YNiIr (Pma2)

YNiIr was derived from YIr2 (Fd-3m) by making a 2 + 2 superlattice of Ir and Ni (110) planes.

PBEsol: plane-wave DFT (VASP), gave the structure
PET-OMat-S: machine-learned potential, relaxed for itself

Computing times, on virtual CPUs of a shared server
Method | k-points | Work | Runs | Total CPU time
PBEsol (VASP) | 6×6×4 to 9×9×9 | 4 cells of 6 to 12 atoms, relaxed | 27 | 2.3 h
PET-OMat-S | n/a | 4 cells of 6 to 12 atoms, relaxed, some with phonons and elastic constants | 110 | 1 min
This crystal was computed as one of a series. A total includes any relaxation, mostly from another method's geometry, and further runs for band edges, spin states, other properties or references, whose cells and meshes can differ.

The properties listed below are for a state with no moment on Ni. The density of states is a broadened average over interpolated bands, and can be 20% or more from the value at the Fermi level itself.

The crystal is orthorhombic (Pma2). Its primitive cell in fractional coordinates:
a, b, c = 5.222, 5.118, 7.249 Å; α, β, γ = 90°, 90°, 90°
Y 0 0.9988 0.0008
Y 0.5 0.5024 0.4968
Y 0.5 0.9988 0.7492
Y 0 0.5024 0.2532
Ni 0.75 0.9937 0.375
Ni 0 0.7546 0.6193
Ni 0.5 0.7546 0.1307
Ni 0.25 0.9937 0.375
Ir 0.25 0.5064 0.875
Ir 0.5 0.2441 0.1333
Ir 0 0.2441 0.6167
Ir 0.75 0.5064 0.875

Property | Method and value
Formation energy (eV/atom) | PBEsol gives −0.654, PET-OMat-S gives −0.661
Volume per atom (Å³) | PBEsol gives 16.14, PET-OMat-S gives 16.74
Bulk modulus (GPa) | PET-OMat-S gives 151
Density of states within 0.4 eV of E_F (states/eV per atom) | PBEsol gives 0.77

It has no band gap in PBEsol, and the states at the Fermi level are mainly Ni d and Ir d.

At 0 K, PET-OMat-S finds no imaginary vibration in a supercell of 48 atoms.